Relaxed structures: Mg2Cd3SSe4

In Mg2Cd3SSe4, one Se atom in 12 (next to 1 Cd and 3 Mg) was replaced by Cl or As. All runs used one cell of 30 atoms, in which the atoms and the lattice relaxed.

Mg2Cd3SSe4 (Imm2), relaxed in r2SCAN:
{"group": "Imm2", "cell": {"a": 4.25, "b": 21.209, "c": 6.008}, "sites": [["Cd", "2b", 0, 0.5, 0.9846], ["Cd", "4d", 0, 0.0988, 0.0053], ["Mg", "4d", 0, 0.2985, 0.0018], ["S", "2a", 0, 0, 0.2465], ["Se", "4d", 0, 0.2017, 0.2598], ["Se", "4d", 0, 0.3987, 0.2426]]}

Mg2Cd3SSe4 (Imm2), relaxed in HSE12:
{"group": "Imm2", "cell": {"a": 4.249, "b": 21.206, "c": 6.007}, "sites": [["Cd", "2a", 0, 0, 0.016], ["Cd", "4d", 0, 0.4012, 0.995], ["Mg", "4d", 0, 0.2015, 0.9975], ["S", "2b", 0, 0.5, 0.754], ["Se", "4d", 0, 0.1012, 0.7573], ["Se", "4d", 0, 0.2985, 0.7401]]}

Cl substituting for Se (next to 1 Cd and 3 Mg) in Mg2Cd3SSe4 (Imm2), 1 in 12, relaxed in r2SCAN:
30
Lattice="-4.2613 -0.0211 -6.035 -8.5288 0.0157 6.0395 2.1352 10.6917 3.0516" pbc="T T T"
Mg -2.138 4.217 -3.014
Cd -6.406 -0.002 -2.908
Cd -2.136 0.016 -2.875
Cd -2.103 8.868 -2.767
Se -4.25 4.333 -1.586
S -8.529 -0.009 -1.473
S -4.275 -0.003 -1.472
Se -4.297 8.497 -1.407
Mg -8.476 6.336 -0.057
Cd -8.519 2.079 -0.019
Cd -4.258 2.114 -0.043
Mg -4.251 6.356 0.019
Mg -0.06 6.353 -0.024
Cl -10.661 6.183 1.348
Se -10.667 2.169 1.547
Se -6.385 2.162 1.548
Se -6.414 6.353 1.458
Se -2.115 6.367 1.487
Se -2.135 2.174 1.555
Mg -6.384 4.282 2.987
Mg -2.14 4.287 3.016
Cd -6.373 8.567 2.974
Cd -2.162 8.587 3.018
Cd -6.372 0.007 3.107
Se -8.529 4.366 4.435
Se -4.279 4.304 4.474
S -8.505 0.051 4.554
Se -4.291 8.511 4.627
Se -8.441 8.525 4.669
Cd -8.548 2.166 5.997

Cl substituting for Se (next to 1 Cd and 3 Mg) in Mg2Cd3SSe4 (Imm2), 1 in 12, relaxed in PBEsol (doubtful: it relaxed to a cell whose proportions differ from the given one's by over 8%):
30
Lattice="-4.238 -0.0192 -5.9998 -8.4846 0.0149 6.0059 2.1226 10.6114 3.0313" pbc="T T T"
Cd -6.369 -0.003 -2.892
Cd -2.128 0.014 -2.862
Cd -2.098 8.827 -2.742
Se -4.228 4.281 -1.564
S -8.48 -0.006 -1.478
S -4.252 -0.005 -1.475
Se -4.28 8.444 -1.409
Mg -8.441 6.299 -0.052
Cd -8.474 2.051 -0.017
Cd -4.234 2.084 -0.045
Mg -4.228 6.308 0.025
Mg -0.052 6.309 -0.017
Cl -10.603 6.179 1.367
Se -10.612 2.134 1.525
Se -6.35 2.128 1.525
Se -2.124 2.138 1.533
Se -6.383 6.326 1.462
Se -2.103 6.337 1.495
Mg -10.609 4.201 3.004
Mg -6.349 4.243 2.968
Mg -2.13 4.245 3
Cd -6.339 8.52 2.955
Cd -2.154 8.537 3
Cd -6.337 0.009 3.094
Se -8.48 4.311 4.424
S -8.463 0.042 4.514
Se -4.259 4.254 4.462
Se -8.399 8.474 4.623
Se -4.27 8.467 4.586
Cd -8.504 2.131 5.961

As substituting for Se (next to 1 Cd and 3 Mg) in Mg2Cd3SSe4 (Imm2), 1 in 12, spin-polarized, relaxed in r2SCAN:
30
Lattice="-4.3123 -0.0113 -5.9607 -8.5335 0.0761 5.8956 2.1021 10.6823 3.0389" pbc="T T T"
Se -4.254 4.365 -1.614
S -4.312 0.027 -1.46
Se -4.335 8.571 -1.441
Cd -4.265 2.167 -0.071
Cd -8.527 2.095 -0.045
Mg -4.302 6.424 -0.042
Mg -0.16 6.385 0.008
Mg -8.509 6.323 0.097
Cd -4.324 10.698 0.126
Cd -0.068 10.636 0.166
As -10.831 6.515 1.348
Se -10.715 2.164 1.44
Se -6.389 2.207 1.519
Se -2.152 2.209 1.532
Se -6.372 6.401 1.477
Se -2.247 6.423 1.484
S -6.453 10.684 1.551
Mg -10.64 4.283 2.829
Cd -10.747 8.651 2.807
Mg -6.376 4.329 2.991
Mg -2.134 4.337 2.971
Cd -6.458 8.589 3.011
Cd -2.21 8.604 3.03
Se -8.573 4.405 4.334
S -8.555 0.153 4.406
Se -4.245 4.325 4.445
Se -8.649 8.602 4.482
Se -4.345 8.504 4.627
Cd -8.558 2.228 5.861
Cd -4.282 10.72 6.094

As substituting for Se (next to 1 Cd and 3 Mg) in Mg2Cd3SSe4 (Imm2), 1 in 12, spin-polarized, relaxed in PBEsol (doubtful: it relaxed to a cell whose proportions differ from the given one's by over 8%):
30
Lattice="-4.2313 -0.0147 -5.9324 -8.4679 0.0114 5.9362 2.1185 10.617 2.9904" pbc="T T T"
Cd -6.345 -0.007 -2.866
S -4.234 0.007 -1.455
Se -4.224 4.264 -1.519
Se -4.198 8.504 -1.444
Cd -8.455 2.065 -0.02
Cd -4.234 2.088 -0.02
Mg -8.417 6.317 0.034
Mg -0.065 6.337 0.012
Mg -4.218 6.362 -0.029
Cd -0.002 10.569 0.122
As -10.596 6.35 1.442
Se -10.588 2.077 1.508
Se -6.344 2.144 1.541
Se -2.116 2.147 1.53
Se -6.301 6.364 1.473
Se -2.156 6.373 1.494
S -6.339 10.602 1.535
Cd -10.58 8.489 2.827
Mg -10.595 4.212 2.911
Mg -6.34 4.282 2.979
Mg -2.114 4.272 2.969
Cd -6.348 8.53 2.987
Cd -2.11 8.555 2.982
Cd -6.35 0.01 3.081
Se -8.484 4.295 4.399
Se -4.222 4.261 4.432
S -8.474 0.055 4.467
Se -8.494 8.473 4.5
Se -4.228 8.485 4.542
Cd -8.479 2.126 5.897

As substituting for Se (next to 1 Cd and 3 Mg) in Mg2Cd3SSe4 (Imm2), 1 in 12, spin-polarized, relaxed in HSE12:
30
Lattice="-4.3097 -0.009 -5.9773 -8.5221 0.0872 5.9074 2.0897 10.6677 3.0513" pbc="T T T"
Cd -6.425 0.024 -2.914
Se -4.245 4.363 -1.623
S -4.309 0.031 -1.464
Se -4.36 8.567 -1.429
Cd -4.259 2.169 -0.072
Cd -8.518 2.098 -0.049
Mg -4.307 6.415 -0.04
Mg -0.167 6.387 -0.01
Mg -8.505 6.306 0.079
Cd -0.078 10.636 0.175
Se -10.699 2.184 1.44
As -10.839 6.547 1.353
Se -6.381 2.202 1.516
Se -2.147 2.203 1.53
Se -6.381 6.397 1.48
Se -2.247 6.421 1.484
S -6.463 10.676 1.559
Mg -10.61 4.293 2.842
Cd -10.757 8.669 2.856
Mg -6.369 4.323 2.989
Mg -2.123 4.333 2.967
Cd -6.463 8.582 3.018
Cd -2.223 8.594 3.039
Se -8.554 4.402 4.35
S -8.545 0.158 4.418
Se -4.236 4.313 4.444
Se -8.647 8.62 4.493
Se -4.356 8.493 4.64
Cd -8.541 2.228 5.877
Cd -4.29 10.706 6.112
